Relaxed structures: Ba3ZrTi2O9

A uniaxial stress strained Ba3ZrTi2O9 along [100]. Positive strain is tensile. The atoms and the rest of the lattice relaxed, so that the only stress is the imposed one.

Ba3ZrTi2O9 (Amm2), unstable to distortion according to a learned potential, relaxed in PBE (VASP):
{"group": "Amm2", "cell": {"a": 4.101, "b": 17.487, "c": 5.853}, "sites": [["Ba", "2b", 0.5, 0, 0.1956], ["Ba", "4e", 0.5, 0.1714, 0.7018], ["O", "2b", 0.5, 0, 0.6743], ["O", "4d", 0, 0.0859, 0.9427], ["O", "4d", 0, 0.0866, 0.4262], ["O", "4d", 0, 0.2469, 0.4249], ["O", "4e", 0.5, 0.1677, 0.1859], ["Ti", "4d", 0, 0.1661, 0.2112], ["Zr", "2a", 0, 0, 0.7047]]}

Ba3ZrTi2O9 (Amm2), -1% uniaxial strain along [100], relaxed in PBE (VASP):
{"group": "Amm2", "cell": {"a": 4.06, "b": 17.557, "c": 5.882}, "sites": [["Ba", "2b", 0.5, 0, 0.197], ["Ba", "4e", 0.5, 0.1716, 0.703], ["O", "2b", 0.5, 0, 0.6695], ["O", "4d", 0, 0.0855, 0.9425], ["O", "4d", 0, 0.0867, 0.4264], ["O", "4d", 0, 0.2464, 0.4238], ["O", "4e", 0.5, 0.1676, 0.1844], ["Ti", "4d", 0, 0.1657, 0.2132], ["Zr", "2a", 0, 0, 0.7068]]}

Ba3ZrTi2O9 (Amm2), -2% uniaxial strain along [100], relaxed in PBE (VASP):
{"group": "Amm2", "cell": {"a": 4.019, "b": 17.636, "c": 5.915}, "sites": [["Ba", "2b", 0.5, 0, 0.1986], ["Ba", "4e", 0.5, 0.1718, 0.7044], ["O", "2b", 0.5, 0, 0.6638], ["O", "4d", 0, 0.0851, 0.9423], ["O", "4d", 0, 0.0869, 0.4267], ["O", "4d", 0, 0.2458, 0.4227], ["O", "4e", 0.5, 0.1675, 0.1825], ["Ti", "4d", 0, 0.1653, 0.2156], ["Zr", "2a", 0, 0, 0.7091]]}

Ba3ZrTi2O9 (Amm2), -3% uniaxial strain along [100], relaxed in PBE (VASP):
{"group": "Amm2", "cell": {"a": 3.978, "b": 17.725, "c": 5.953}, "sites": [["Ba", "2b", 0.5, 0, 0.2005], ["Ba", "4e", 0.5, 0.1721, 0.706], ["O", "2b", 0.5, 0, 0.6578], ["O", "4d", 0, 0.0846, 0.9421], ["O", "4d", 0, 0.0872, 0.4272], ["O", "4d", 0, 0.2452, 0.4215], ["O", "4e", 0.5, 0.1674, 0.1802], ["Ti", "4d", 0, 0.1648, 0.218], ["Zr", "2a", 0, 0, 0.7118]]}

Ba3ZrTi2O9 (Amm2), -3% uniaxial strain along [100], other dimensions held, relaxed in PBE (VASP):
{"group": "Amm2", "cell": {"a": 3.978, "b": 17.487, "c": 5.853}, "sites": [["Ba", "2b", 0.5, 0, 0.1973], ["Ba", "4e", 0.5, 0.1712, 0.7012], ["O", "2b", 0.5, 0, 0.6623], ["O", "4d", 0, 0.0855, 0.9443], ["O", "4d", 0, 0.0872, 0.4278], ["O", "4d", 0, 0.2471, 0.4278], ["O", "4e", 0.5, 0.1681, 0.1837], ["Ti", "4d", 0, 0.1664, 0.2118], ["Zr", "2a", 0, 0, 0.7071]]}
